Ga4SeS5 (P1)

Ga4SeS5 was modelled from Ga2Se3 (Cc) by replacing 83.3% of the Se by S in an ordered pattern.

How was it computed?
GPAW relaxed the cell in PBE, with GPAW's PBE PAW data sets, plane waves to 400 eV, Gaussian smearing of 0.02 eV. That geometry also served for the hybrid HSE06@PBE (GPAW). A copy was also relaxed with the machine-learned potential PET-MAD-S 1.6+D3(BJ).

Computing times, on virtual CPUs of a shared server
Method | k-points | One run
PBE (GPAW) | 5×5×4 | 1.8 min on 2 CPUs
HSE06@PBE (GPAW) | 3×3×2 | 66 s on 2 CPUs
PET-MAD-S 1.6+D3(BJ) | n/a | under 1 s on 1 CPU
One run is the wall time to compute the 10-atom cell from scratch, at fixed geometry with those k-points, plus any analysis of its bands, orbitals and charges, which differs between methods.

The formation energy's elemental references include the S8 molecule.

What does the calculation predict?
Band gap (eV): PBE gives 1.41, HSE06@PBE gives 2.34
Formation energy (eV/atom): PBE gives −0.651, PET-MAD-S 1.6+D3(BJ) gives −0.864
Volume per atom (Å³): PBE gives 23.29, PET-MAD-S 1.6+D3(BJ) gives 21.73
Bulk modulus (GPa): PET-MAD-S 1.6+D3(BJ) gives 42

In PBE the gap is direct; the valence edge is mainly Se p and S p; the conduction edge is mainly Ga s, S s and S p.

What is known of its stability?
At 0 K, PET-MAD-S 1.6+D3(BJ) finds no imaginary vibration in a supercell of 80 atoms. Its PBE energy of mixing from Ga2Se3 and Ga2S3 in the Cc structure is +4 meV/atom.

Where are the atoms?
The crystal is triclinic (P1). Its primitive cell in POSCAR format:
Ga4SeS5
1.0
3.2643 -5.7596 -0.0035
3.3139 5.7878 0.0132
-2.0869 0.0001 6.1303
Ga S Se
4 5 1
Direct
0.7847 0.2798 0.5073
0.2799 0.7799 0.0057
0.4172 0.586 0.504
0.5876 0.4195 0.0023
0.5782 0.7348 0.887
0.7314 0.5713 0.3867
0.052 0.2305 0.3674
0.4009 0.8992 0.3903
0.9008 0.395 0.8921
0.2077 0.0445 0.8524